Crystal record: Mg2ZrTiO6 (Pmm2)

The starting structure is that of PbTiO3 (P4mm), with Pb replaced by Mg and half of the Ti replaced by Zr in one ordered arrangement.

PBEsol: plane-wave DFT (GPAW), gave the structure
HSEsol: hybrid DFT (VASP), at the PBEsol geometry
MACE-MPA-0+D3(BJ): machine-learned potential, relaxed for itself
LDA: plane-wave DFT (VASP), at the PBEsol geometry

Computing times, on virtual CPUs of a shared server
Method | k-points | One run
PBEsol (GPAW) | 7×4×6 | 3.7 min on 8 CPUs
LDA (VASP) | 7×4×6 | not given
TPSS (VASP) | 7×4×6 | not given
HSEsol (VASP) | 4×2×3 | not given
MACE-MPA-0+D3(BJ) | n/a | under 1 s on 1 CPU
One run is the wall time to compute the 10-atom cell from scratch, at fixed geometry with those k-points, plus any analysis of its bands, orbitals and charges, which differs between methods.

A machine-learned potential finds that this structure, once disturbed, distorts and gains at least 202 meV per atom. The HSEsol k-mesh misses a band edge, which was reached by a step of 0.13 eV along the PBEsol bands.

Orthorhombic, Pmm2 (No. 25), with a = 3.804 Å, b = 7.565 Å, c = 4.565 Å
O 2h (1/2, 0.259, 0.560), 1a (0, 0, 0.566), 1c (1/2, 0, 0.002), 1b (0, 1/2, 0.551), 1d (1/2, 1/2, 0.046)
Mg 2g (0, 0.256, 0.748)
Ti 1d (1/2, 1/2, 0.423)
Zr 1c (1/2, 0, 0.415)

Mg has 4 O at 2.06 to 2.10 Å; Zr has 5 O at 1.89 to 2.07 Å; Ti has 5 O at 1.72 to 1.99 Å.

Property | Method and value
Band gap (eV) | PBEsol gives 2.62, HSEsol gives 3.98, LDA gives 2.55
Formation energy (eV/atom) | PBEsol gives −2.811, MACE-MPA-0+D3(BJ) gives −2.919
Volume per atom (Å³) | PBEsol gives 13.13, MACE-MPA-0+D3(BJ) gives 13.72
Harmonic-mean electron mass (m_e) | LDA gives 0.494

In PBEsol the gap is indirect; the valence edge is mainly O p; the conduction edge is mainly Mg s and O s. The force field rigid-ion Morse has no result, as it relaxes the parent to another structure.

At 0 K, MACE-MPA-0+D3(BJ) finds it unstable against strain.